Relaxed structures: Pt2Pd3Cu

Films of Pt2Pd3Cu with (110) faces were cut to different thicknesses. Each has the bulk's composition, and bare surfaces. The in-plane lattice was held at the bulk's, and all atoms relaxed.

The (110) surface of Pt2Pd3Cu (P4/mmm), 3.9 Å film, relaxed in r2SCAN:
12
Lattice="11.3958 0 0 0 3.9022 0 0 0 14.9417" pbc="T T F"
Pd 0 1.951 6.422
Pd 3.881 1.951 6.478
Pd 7.515 1.951 6.478
Pt 1.914 0 6.578
Pt 9.482 0 6.578
Cu 5.698 0 6.654
Cu 5.698 1.951 8.288
Pt 1.914 1.951 8.364
Pt 9.482 1.951 8.364
Pd 0 0 8.519
Pd 3.881 0 8.464
Pd 7.515 0 8.464

The (110) surface of Pt2Pd3Cu (P4/mmm), 3.9 Å film, relaxed in PBEsol:
12
Lattice="11.2686 0 0 0 3.8833 0 0 0 14.9417" pbc="T T F"
Pd 0 1.942 6.442
Pd 3.828 1.942 6.491
Pd 7.44 1.942 6.491
Pt 1.892 0 6.575
Cu 5.634 0 6.646
Pt 9.377 0 6.575
Cu 5.634 1.942 8.295
Pt 1.892 1.942 8.366
Pt 9.377 1.942 8.366
Pd 0 0 8.5
Pd 3.828 0 8.45
Pd 7.44 0 8.45

The (110) surface of Pt2Pd3Cu (P4/mmm), 5.8 Å film, relaxed in r2SCAN:
18
Lattice="11.3958 0 0 0 3.9022 0 0 0 16.8834" pbc="T T F"
Pd 0 1.951 6.432
Cu 5.698 0 6.549
Pd 3.94 1.951 6.459
Pd 7.456 1.951 6.459
Pt 1.97 0 6.624
Pt 9.425 0 6.624
Pd 0 0 8.442
Pd 4.014 0 8.442
Pd 7.382 0 8.442
Pt 1.983 1.951 8.442
Cu 5.698 1.951 8.442
Pt 9.413 1.951 8.442
Pt 1.97 0 10.259
Cu 5.698 0 10.334
Pt 9.425 0 10.259
Pd 3.94 1.951 10.425
Pd 7.456 1.951 10.425
Pd 0 1.951 10.451

The (110) surface of Pt2Pd3Cu (P4/mmm), 5.8 Å film, relaxed in PBEsol:
18
Lattice="11.2686 0 0 0 3.8833 0 0 0 16.8834" pbc="T T F"
Pd 0 1.942 6.45
Pd 3.877 1.942 6.481
Pd 7.391 1.942 6.481
Pt 1.941 0 6.622
Cu 5.634 0 6.563
Pt 9.328 0 6.622
Pd 0 0 8.442
Pd 3.947 0 8.442
Pd 7.322 0 8.442
Pt 1.949 1.942 8.442
Cu 5.634 1.942 8.442
Pt 9.319 1.942 8.442
Pt 1.941 0 10.262
Cu 5.634 0 10.32
Pt 9.328 0 10.262
Pd 0 1.942 10.434
Pd 3.877 1.942 10.402
Pd 7.391 1.942 10.402

The (110) surface of Pt2Pd3Cu (P4/mmm), 7.8 Å film, relaxed in r2SCAN:
24
Lattice="11.3958 0 0 0 3.9022 0 0 0 18.8251" pbc="T T F"
Cu 5.698 0 6.544
Pd 0 1.951 6.454
Pd 3.892 1.951 6.47
Pd 7.504 1.951 6.47
Pt 1.947 0 6.616
Pt 9.449 0 6.616
Pd 0 0 8.443
Pd 4.01 0 8.438
Pd 7.385 0 8.438
Cu 5.698 1.951 8.375
Pt 1.987 1.951 8.473
Pt 9.409 1.951 8.473
Pt 1.987 0 10.352
Pt 9.409 0 10.352
Pd 0 1.951 10.382
Pd 4.01 1.951 10.387
Pd 7.385 1.951 10.387
Cu 5.698 0 10.451
Pt 1.947 1.951 12.209
Pt 9.449 1.951 12.209
Cu 5.698 1.951 12.281
Pd 0 0 12.371
Pd 3.892 0 12.355
Pd 7.504 0 12.355

The (110) surface of Pt2Pd3Cu (P4/mmm), 7.8 Å film, relaxed in PBEsol:
24
Lattice="11.2686 0 0 0 3.8833 0 0 0 18.8251" pbc="T T F"
Pd 0 1.942 6.487
Pd 3.845 1.942 6.494
Pd 7.424 1.942 6.494
Pt 1.925 0 6.619
Cu 5.634 0 6.553
Pt 9.344 0 6.619
Pd 3.951 0 8.443
Pd 7.318 0 8.443
Cu 5.634 1.942 8.388
Pd 0 0 8.451
Pt 1.963 1.942 8.47
Pt 9.306 1.942 8.47
Pt 1.963 0 10.355
Cu 5.634 0 10.437
Pt 9.306 0 10.355
Pd 0 1.942 10.374
Pd 3.951 1.942 10.383
Pd 7.318 1.942 10.383
Pt 1.925 1.942 12.206
Pt 9.344 1.942 12.206
Pd 0 0 12.338
Pd 3.845 0 12.331
Pd 7.424 0 12.331
Cu 5.634 1.942 12.272
